Computed properties of B3AlP3As (Amm2)

B3AlP3As was built from Ga3AlP3As (Amm2; itself made from GaP by substitution) by replacing Ga by B.

The geometry is from HSE06 (our DFT code, 420 eV cutoff) under symmetry constraints. Values from r2SCAN (our DFT code) and r2SCAN+SOC (our DFT code) follow a separate relaxation.

Computing times, on virtual CPUs of a shared AMD EPYC server
Method | k-points | One run
HSE06 (our DFT code) | 10×6×6 | 64 s on 4 CPUs
HSE06 (VASP) | 5×3×3 | not given
r2SCAN (our DFT code) | 10×6×6 | 67 s on 1 CPU
r2SCAN+SOC (our DFT code) | 10×6×6 | 94 s on 1 CPU
MS0 (VASP) | 10×6×6 | not given
One run is the wall time to compute the 8-atom cell from scratch, at fixed geometry with those k-points, plus any analysis of its bands, orbitals and charges, which differs between methods. Semilocal runs correct the energies, forces and stresses of HSE06 (VASP) for a coarse k-mesh, and a single run's time leaves them out.

The formation energy's elemental references include orthorhombic P.

Band gap (eV): HSE06 gives 0.50, r2SCAN gives 0.17, r2SCAN+SOC gives 0.17
Formation energy (eV/atom): HSE06 gives −0.150, r2SCAN gives −0.156, r2SCAN+SOC gives −0.156
Volume per atom (Å³): HSE06 gives 14.28, r2SCAN gives 14.41, r2SCAN+SOC gives 14.41

In HSE06 the gap is indirect; the valence edge is mainly As p.

At 0 K, PBEsol in our DFT code finds no imaginary vibration at the zone centre.

The crystal is orthorhombic (Amm2). Its primitive cell in POSCAR format:
B3AlP3As
1.0
3.3799 0 0
0 3.4551 4.8931
0 -3.4551 4.8931
Al P B As
1 3 3 1
Direct
0 0.5086 0.5086
0 0.9033 0.3638
0 0.3638 0.9033
0.5 0.8748 0.8748
0 0.0018 0.0018
0.5 0.4985 0.9947
0.5 0.9947 0.4985
0.5 0.3544 0.3544